Relaxed structures: CaY3

The crystal structure of CaY3 was changed from P-6m2 to Pmm2 or P4/mmm. The composition was held, and the atoms and the lattice relaxed within each structure's symmetry.

CaY3 (P-6m2), relaxed in WC (GPAW):
{"group": "P-6m2", "cell": {"a": 3.609, "c": 11.666}, "sites": [["Ca", "1a", 0, 0, 0], ["Y", "1b", 0, 0, 0.5], ["Y", "2h", "1/3", "2/3", 0.2633]]}

CaY3 (P-6m2), relaxed in OFR2 (VASP):
{"group": "P-6m2", "cell": {"a": 3.644, "c": 11.834}, "sites": [["Ca", "1a", 0, 0, 0], ["Y", "1b", 0, 0, 0.5], ["Y", "2h", "1/3", "2/3", 0.2644]]}

CaY3 (P-6m2), relaxed in SCAN (VASP):
{"group": "P-6m2", "cell": {"a": 3.677, "c": 11.968}, "sites": [["Ca", "1a", 0, 0, 0], ["Y", "1b", 0, 0, 0.5], ["Y", "2h", "1/3", "2/3", 0.2658]]}

CaY3 (Pmm2), relaxed in r2SCAN (our DFT code):
{"group": "Pmm2", "cell": {"a": 3.681, "b": 5.848, "c": 6.479}, "sites": [["Ca", "1a", 0, 0, 0.0008], ["Y", "1b", 0, 0.5, 0.3379], ["Y", "1c", 0.5, 0, 0.4989], ["Y", "1d", 0.5, 0.5, 0.821]]}

CaY3 (Pmm2), relaxed in PBEsol (our DFT code):
{"group": "Pmm2", "cell": {"a": 3.599, "b": 5.716, "c": 6.333}, "sites": [["Ca", "1a", 0, 0, 0.001], ["Y", "1b", 0, 0.5, 0.3377], ["Y", "1c", 0.5, 0, 0.4991], ["Y", "1d", 0.5, 0.5, 0.8208]]}

CaY3 (Pmm2), relaxed in SCAN (VASP):
{"group": "Pmm2", "cell": {"a": 3.667, "b": 5.811, "c": 6.482}, "sites": [["Ca", "1a", 0, 0, 0.002], ["Y", "1b", 0, 0.5, 0.3369], ["Y", "1c", 0.5, 0, 0.5], ["Y", "1d", 0.5, 0.5, 0.8197]]}

CaY3 (P4/mmm), relaxed in r2SCAN (our DFT code):
{"group": "P4/mmm", "cell": {"a": 3.677, "c": 10.481}, "sites": [["Ca", "1a", 0, 0, 0], ["Y", "1b", 0, 0, 0.5], ["Y", "2h", 0.5, 0.5, 0.2699]]}

CaY3 (P4/mmm), relaxed in PBEsol (our DFT code):
{"group": "P4/mmm", "cell": {"a": 3.573, "c": 10.285}, "sites": [["Ca", "1a", 0, 0, 0], ["Y", "1b", 0, 0, 0.5], ["Y", "2h", 0.5, 0.5, 0.2686]]}

CaY3 (P4/mmm), relaxed in WC (GPAW):
{"group": "P4/mmm", "cell": {"a": 3.576, "c": 10.27}, "sites": [["Ca", "1a", 0, 0, 0], ["Y", "1b", 0, 0, 0.5], ["Y", "2h", 0.5, 0.5, 0.2682]]}

CaY3 (P4/mmm), relaxed in OFR2 (VASP):
{"group": "P4/mmm", "cell": {"a": 3.619, "c": 10.382}, "sites": [["Ca", "1a", 0, 0, 0], ["Y", "1b", 0, 0, 0.5], ["Y", "2h", 0.5, 0.5, 0.2687]]}

CaY3 (P4/mmm), relaxed in SCAN (VASP):
{"group": "P4/mmm", "cell": {"a": 3.671, "c": 10.456}, "sites": [["Ca", "1a", 0, 0, 0], ["Y", "1b", 0, 0, 0.5], ["Y", "2h", 0.5, 0.5, 0.2705]]}
